Monoclinic Co3Ni2Cu from first principles

This crystal was modelled from Co3Pt2Cu (C2/m; itself made from Co by substitution) by replacing Pt by Ni.

How was it computed?
Structure relaxed by r2SCAN in the program VASP. Relaxed separately: PBEsol (VASP) and the machine-learned potential SevenNet-0.

Computing times, on virtual CPUs of a shared Intel Xeon server
Method | k-points | One run
r2SCAN (VASP) | 16×16×6 | not given
PBEsol (VASP) | 16×16×6 | not given
SevenNet-0 | n/a | under 1 s on 1 CPU
PBEsol+DMFT (w2dynamics) | 14×14×14 | 18 min on 16 CPUs
One run is the wall time to compute the 6-atom cell from scratch, at fixed geometry with those k-points, plus any analysis of its bands, orbitals and charges, which differs between methods. DMFT's k-points and times are for primitive cells, which can have fewer atoms, and one run covers its bands and all the iterations of its loop.

r2SCAN tends to overstate a metal's moments. The density of states is a broadened average over interpolated bands, and can be 20% or more from the value at the Fermi level itself. The spins were started parallel, and another order may lie lower.

Where are the atoms?
{"space_group": "C2/m (No. 12)", "abc_angstrom": [8.228, 2.482, 6.974], "angles": [90, 114.68, 90], "sites": [["Co", "4i", 0.3304, 0, 0.6581], ["Co", "2c", 0, 0, 0.5], ["Cu", "2a", 0, 0, 0], ["Ni", "4i", 0.3319, 0, 0.1692]]}

What does the calculation predict?
Property | r2SCAN | PBEsol | SevenNet-0
Formation energy (eV/atom) | 0.034 | 0.035 | 0.058
Spin moment per atom (μB) | 1.12 | 0.98 | n/a
Volume per atom (Å³) | 10.78 | 10.52 | 11.11
Bulk modulus (GPa) | n/a | n/a | 190
Density of states at E_F (states/eV per atom) | 0.82 | 1.00 | n/a

It has no band gap in r2SCAN, and the states at the Fermi level are mainly Co d and Ni d. Dynamical mean-field theory (PBEsol+DMFT in w2dynamics; U = 7.3 eV and J = 0.88 eV on Co d; U = 8.5 eV and J = 0.93 eV on Ni d) describes the paramagnet at 600 K. Such results depend on U and J. The paramagnet is a Fermi liquid. It has a mass enhancement of 2.4 and unscreened d moments of up to 1.0 μB.

What is known of its stability?
At 0 K, SevenNet-0 finds no imaginary vibration in a supercell of 24 atoms. In r2SCAN it is unstable against its elements.